Relaxed structures: Sn3Ge2S2Se8

Sheets with different numbers of layers were taken from layered Sn3Ge2S2Se8, stacked as in the bulk. Each sheet stands free in vacuum, and its atoms and in-plane lattice relaxed.

Sn3Ge2S2Se8 (Cm), relaxed in rVV10 (our DFT code):
{"group": "Cm", "cell": {"a": 13.736, "b": 3.818, "c": 14.376, "beta": 95.29}, "sites": [["Ge", "2a", 0.0984, 0.5, 0.8016], ["Ge", "2a", 0.4008, 0, 0.1989], ["S", "2a", 0.1669, 0, 0.4162], ["S", "2a", 0.4738, 0.5, 0.8137], ["Se", "2a", 0.0346, 0, 0.1895], ["Se", "2a", 0.0553, 0.5, 0.6175], ["Se", "2a", 0.1401, 0.5, 0.9819], ["Se", "2a", 0.2331, 0, 0.7918], ["Se", "2a", 0.2634, 0.5, 0.2076], ["Se", "2a", 0.3399, 0.5, 0.5897], ["Se", "2a", 0.3581, 0, 0.0141], ["Se", "2a", 0.4409, 0, 0.3814], ["Sn", "2a", 0.1977, 0, 0.6005], ["Sn", "2a", 0.2984, 0.5, 0.3988], ["Sn", "2a", 0.4988, 0.5, 0.9968]]}

Sn3Ge2S2Se8 (Cm), relaxed in r2SCAN+D3(BJ) (our DFT code):
{"group": "Cm", "cell": {"a": 13.944, "b": 3.704, "c": 14.176, "beta": 92.22}, "sites": [["Ge", "2a", 0.0994, 0.5, 0.8019], ["Ge", "2a", 0.3992, 0, 0.1982], ["S", "2a", 0.1708, 0, 0.4197], ["S", "2a", 0.4799, 0.5, 0.8159], ["Se", "2a", 0.0274, 0, 0.186], ["Se", "2a", 0.0623, 0.5, 0.623], ["Se", "2a", 0.1349, 0.5, 0.9787], ["Se", "2a", 0.2282, 0, 0.7894], ["Se", "2a", 0.269, 0.5, 0.2102], ["Se", "2a", 0.3362, 0.5, 0.5858], ["Se", "2a", 0.3626, 0, 0.018], ["Se", "2a", 0.4347, 0, 0.3762], ["Sn", "2a", 0.1992, 0, 0.6016], ["Sn", "2a", 0.2978, 0.5, 0.3982], ["Sn", "2a", 0.4985, 0.5, 0.9969]]}

A sheet of Sn3Ge2S2Se8 (Cm), 1 layer, relaxed in HSE06+D3 (VASP):
15
Lattice="3.6874 -0.0006 0 -1.8409 15.9681 0 0 0 16.2272" pbc="T T F"
Se 1.845 7.474 6.494
Se 1.844 1.132 6.575
Se 0.001 4.153 6.569
Se 0.002 10.784 6.631
Se 1.846 13.777 6.682
Ge 1.844 3.164 8.071
Sn 0.001 6.354 8.069
Sn 0 0.033 8.163
Sn 1.845 9.591 8.155
Ge 0.002 12.794 8.182
S 0 2.225 9.454
Se 1.845 5.185 9.617
S 0.001 8.469 9.557
Se 1.846 11.785 9.682
Se 0.003 14.854 9.719

A sheet of Sn3Ge2S2Se8 (Cm), 1 layer, relaxed in rVV10 (our DFT code):
15
Lattice="3.7806 -0.0006 0 -1.8875 16.3431 0 0 0 16.2272" pbc="T T F"
Se 1.892 7.65 6.44
Se 1.89 1.145 6.535
Se 0.001 4.246 6.506
Se 0.002 11.03 6.581
Se 1.893 14.103 6.632
Ge 1.891 3.237 8.069
Sn 0.001 6.502 8.055
Sn 0 0.036 8.179
Sn 1.892 9.817 8.157
Ge 0.002 13.093 8.184
S 0 2.282 9.506
S 0.001 8.665 9.592
Se 1.891 5.319 9.659
Se 1.892 12.059 9.743
Se 0.003 15.212 9.782

A sheet of Sn3Ge2S2Se8 (Cm), 1 layer, relaxed in r2SCAN+D3(BJ) (our DFT code):
15
Lattice="3.7004 -0.0006 0 -1.8474 16.0243 0 0 0 16.2272" pbc="T T F"
Se 1.851 7.497 6.485
Se 1.85 1.129 6.567
Se 0.001 4.166 6.557
Se 0.002 10.815 6.62
Se 1.853 13.825 6.67
Ge 1.851 3.174 8.07
Sn 0.001 6.376 8.068
Sn 0 0.032 8.165
Sn 1.852 9.625 8.153
Ge 0.002 12.838 8.181
S 0 2.235 9.468
Se 1.851 5.211 9.626
S 0.001 8.501 9.567
Se 1.852 11.827 9.693
Se 0.003 14.914 9.731

A sheet of Sn3Ge2S2Se8 (Cm), 2 layers, relaxed in HSE06+D3 (VASP):
30
Lattice="3.6883 -0.0005 0 -1.8409 15.9725 0 0 0 22.1865" pbc="T T F"
Se 1.849 7.47 6.324
Se 1.849 1.131 6.401
Se 0.005 4.144 6.405
Se 0.007 10.774 6.461
Se 1.852 13.77 6.496
Ge 1.849 3.155 7.907
Sn 0.005 6.35 7.896
Sn 0.004 0.021 7.98
Sn 1.85 9.585 7.989
Ge 0.008 12.789 7.999
S 0.004 2.21 9.284
Se 1.848 5.184 9.444
S 0.005 8.461 9.386
Se 1.851 11.782 9.506
Se 0.007 14.843 9.529
Se 0.002 4.177 12.643
Se 1.845 0.874 12.718
Se 1.847 7.492 12.746
Se 1.848 13.827 12.721
Se 0.003 10.499 12.797
Sn 1.845 3.07 14.224
Ge 1.847 15.852 14.219
Sn 0.002 6.305 14.275
Ge 1.846 9.508 14.289
Sn 0.003 12.717 14.298
S 0.003 14.908 15.596
S 1.846 5.196 15.692
Se 0 1.897 15.768
Se 0.002 8.504 15.792
Se 1.847 11.561 15.842

A sheet of Sn3Ge2S2Se8 (Cm), 2 layers, relaxed in rVV10 (our DFT code):
30
Lattice="3.8014 -0.0014 0 -1.901 16.4236 0 0 0 22.1865" pbc="T T F"
Se 1.901 7.677 6.444
Se 1.903 1.163 6.529
Se 0.005 4.251 6.538
Se 0.007 11.072 6.597
Se 1.902 14.148 6.622
Sn 0.003 0.022 8.141
Ge 1.903 3.238 8.1
Sn 0.003 6.528 8.057
Sn 1.905 9.845 8.163
Ge 0.006 13.149 8.182
S 0.004 2.25 9.521
S 0.003 8.689 9.591
Se 1.901 5.357 9.675
Se 0 15.28 9.748
Se 1.905 12.086 9.756
Se 1.904 0.931 12.495
Se -0.001 4.282 12.453
Se 1.905 7.676 12.496
Se 0.002 10.814 12.538
Se 1.901 14.211 12.509
Ge 1.897 16.302 14.045
Sn 1.9 3.166 14.088
Sn 0.002 6.485 14.094
Ge 1.902 9.774 14.072
Sn 0.001 13.081 14.137
S 0.003 15.33 15.468
S 1.903 5.363 15.565
Se 0.002 8.75 15.639
Se -0.001 1.95 15.663
Se 1.902 11.892 15.706

A sheet of Sn3Ge2S2Se8 (Cm), 2 layers, relaxed in r2SCAN+D3(BJ) (our DFT code):
30
Lattice="3.7037 -0.0012 0 -1.8513 16.0339 0 0 0 22.1865" pbc="T T F"
Se 1.854 7.486 6.394
Se 1.855 1.125 6.472
Se 0.005 4.151 6.48
Se 0.006 10.799 6.526
Se 1.856 13.814 6.557
Ge 1.854 3.159 7.994
Sn 0.003 6.368 7.978
Sn 0.003 0.013 8.054
Sn 1.856 9.613 8.064
Ge 0.005 12.83 8.07
S 0.003 2.206 9.385
Se 1.853 5.208 9.54
S 0.003 8.489 9.475
Se 1.855 11.816 9.594
Se 0.002 14.897 9.611
Se 1.855 0.891 12.634
Se 0 4.191 12.566
Se 1.855 7.516 12.645
Se 1.853 13.885 12.636
Se 0.002 10.55 12.693
Ge 1.852 15.92 14.146
Sn 1.852 3.09 14.16
Sn 0.002 6.336 14.192
Ge 1.854 9.55 14.195
Sn 0.001 12.772 14.218
S 0.002 14.972 15.534
S 1.853 5.232 15.627
Se -0.001 1.917 15.711
Se 0 8.546 15.713
Se 1.852 11.617 15.767
